Relaxed structures: TaMoS2Te2

A uniaxial stress strained TaMoS2Te2 along [0001]. Positive strain is tensile. Indices refer to the conventional cell of the ordered crystal (P-6m2). The atoms and the rest of the lattice relaxed, so that the only stress is the imposed one.

TaMoS2Te2 (P-6m2), relaxed in LDA (GPAW):
{"group": "P-6m2", "cell": {"a": 3.257, "c": 13.232}, "sites": [["Mo", "1b", 0, 0, 0.5], ["S", "2h", "1/3", "2/3", 0.3861], ["Ta", "1c", "1/3", "2/3", 0], ["Te", "2g", 0, 0, 0.1533]]}

TaMoS2Te2 (P-6m2), relaxed in vdW-DF-cx (SIESTA):
{"group": "P-6m2", "cell": {"a": 3.334, "c": 13.426}, "sites": [["Mo", "1b", 0, 0, 0.5], ["S", "2h", "1/3", "2/3", 0.3866], ["Ta", "1c", "1/3", "2/3", 0], ["Te", "2g", 0, 0, 0.1526]]}

TaMoS2Te2 (P-6m2), -1.6% uniaxial strain along [0001], relaxed in rev-vdW-DF2 (VASP):
{"group": "P-6m2", "cell": {"a": 3.324, "c": 13.339}, "sites": [["Mo", "1b", 0, 0, 0.5], ["S", "2h", "1/3", "2/3", 0.3862], ["Ta", "1c", "1/3", "2/3", 0], ["Te", "2g", 0, 0, 0.1534]]}

TaMoS2Te2 (P-6m2), -1.6% uniaxial strain along [0001], relaxed in LDA (GPAW):
{"group": "P-6m2", "cell": {"a": 3.263, "c": 13.021}, "sites": [["Mo", "1b", 0, 0, 0.5], ["S", "2h", "1/3", "2/3", 0.3845], ["Ta", "1c", "1/3", "2/3", 0], ["Te", "2g", 0, 0, 0.1551]]}

TaMoS2Te2 (P-6m2), -1.6% uniaxial strain along [0001], relaxed in vdW-DF-cx (SIESTA):
{"group": "P-6m2", "cell": {"a": 3.341, "c": 13.206}, "sites": [["Mo", "1b", 0, 0, 0.5], ["S", "2h", "1/3", "2/3", 0.3851], ["Ta", "1c", "1/3", "2/3", 0], ["Te", "2g", 0, 0, 0.1543]]}

TaMoS2Te2 (P-6m2), -0.8% uniaxial strain along [0001], relaxed in rev-vdW-DF2 (VASP):
{"group": "P-6m2", "cell": {"a": 3.321, "c": 13.448}, "sites": [["Mo", "1b", 0, 0, 0.5], ["S", "2h", "1/3", "2/3", 0.387], ["Ta", "1c", "1/3", "2/3", 0], ["Te", "2g", 0, 0, 0.1525]]}

TaMoS2Te2 (P-6m2), -0.8% uniaxial strain along [0001], relaxed in LDA (GPAW):
{"group": "P-6m2", "cell": {"a": 3.26, "c": 13.126}, "sites": [["Mo", "1b", 0, 0, 0.5], ["S", "2h", "1/3", "2/3", 0.3853], ["Ta", "1c", "1/3", "2/3", 0], ["Te", "2g", 0, 0, 0.1542]]}

TaMoS2Te2 (P-6m2), -0.8% uniaxial strain along [0001], relaxed in vdW-DF-cx (SIESTA):
{"group": "P-6m2", "cell": {"a": 3.337, "c": 13.313}, "sites": [["Mo", "1b", 0, 0, 0.5], ["S", "2h", "1/3", "2/3", 0.3859], ["Ta", "1c", "1/3", "2/3", 0], ["Te", "2g", 0, 0, 0.1534]]}

TaMoS2Te2 (P-6m2), +0.8% uniaxial strain along [0001], relaxed in rev-vdW-DF2 (VASP):
{"group": "P-6m2", "cell": {"a": 3.316, "c": 13.665}, "sites": [["Mo", "1b", 0, 0, 0.5], ["S", "2h", "1/3", "2/3", 0.3885], ["Ta", "1c", "1/3", "2/3", 0], ["Te", "2g", 0, 0, 0.1507]]}

TaMoS2Te2 (P-6m2), +0.8% uniaxial strain along [0001], relaxed in LDA (GPAW):
{"group": "P-6m2", "cell": {"a": 3.255, "c": 13.338}, "sites": [["Mo", "1b", 0, 0, 0.5], ["S", "2h", "1/3", "2/3", 0.3869], ["Ta", "1c", "1/3", "2/3", 0], ["Te", "2g", 0, 0, 0.1523]]}

TaMoS2Te2 (P-6m2), +0.8% uniaxial strain along [0001], relaxed in vdW-DF-cx (SIESTA):
{"group": "P-6m2", "cell": {"a": 3.332, "c": 13.528}, "sites": [["Mo", "1b", 0, 0, 0.5], ["S", "2h", "1/3", "2/3", 0.3874], ["Ta", "1c", "1/3", "2/3", 0], ["Te", "2g", 0, 0, 0.1518]]}

TaMoS2Te2 (P-6m2), +1.6% uniaxial strain along [0001], relaxed in rev-vdW-DF2 (VASP):
{"group": "P-6m2", "cell": {"a": 3.314, "c": 13.773}, "sites": [["Mo", "1b", 0, 0, 0.5], ["S", "2h", "1/3", "2/3", 0.3893], ["Ta", "1c", "1/3", "2/3", 0], ["Te", "2g", 0, 0, 0.1497]]}

TaMoS2Te2 (P-6m2), +1.6% uniaxial strain along [0001], relaxed in LDA (GPAW):
{"group": "P-6m2", "cell": {"a": 3.253, "c": 13.444}, "sites": [["Mo", "1b", 0, 0, 0.5], ["S", "2h", "1/3", "2/3", 0.3877], ["Ta", "1c", "1/3", "2/3", 0], ["Te", "2g", 0, 0, 0.1513]]}

TaMoS2Te2 (P-6m2), +1.6% uniaxial strain along [0001], relaxed in vdW-DF-cx (SIESTA):
{"group": "P-6m2", "cell": {"a": 3.329, "c": 13.636}, "sites": [["Mo", "1b", 0, 0, 0.5], ["S", "2h", "1/3", "2/3", 0.3881], ["Ta", "1c", "1/3", "2/3", 0], ["Te", "2g", 0, 0, 0.1509]]}

TaMoS2Te2 (P-6m2), +1.6% uniaxial strain along [0001], other dimensions held, relaxed in rev-vdW-DF2 (VASP):
{"group": "P-6m2", "cell": {"a": 3.316, "c": 13.773}, "sites": [["Mo", "1b", 0, 0, 0.5], ["S", "2h", "1/3", "2/3", 0.3894], ["Ta", "1c", "1/3", "2/3", 0], ["Te", "2g", 0, 0, 0.1496]]}

TaMoS2Te2 (P-6m2), +1.6% uniaxial strain along [0001], other dimensions held, relaxed in LDA (GPAW):
{"group": "P-6m2", "cell": {"a": 3.257, "c": 13.444}, "sites": [["Mo", "1b", 0, 0, 0.5], ["S", "2h", "1/3", "2/3", 0.3878], ["Ta", "1c", "1/3", "2/3", 0], ["Te", "2g", 0, 0, 0.1511]]}

TaMoS2Te2 (P-6m2), +1.6% uniaxial strain along [0001], other dimensions held, relaxed in vdW-DF-cx (SIESTA):
{"group": "P-6m2", "cell": {"a": 3.334, "c": 13.636}, "sites": [["Mo", "1b", 0, 0, 0.5], ["S", "2h", "1/3", "2/3", 0.3882], ["Ta", "1c", "1/3", "2/3", 0], ["Te", "2g", 0, 0, 0.1506]]}
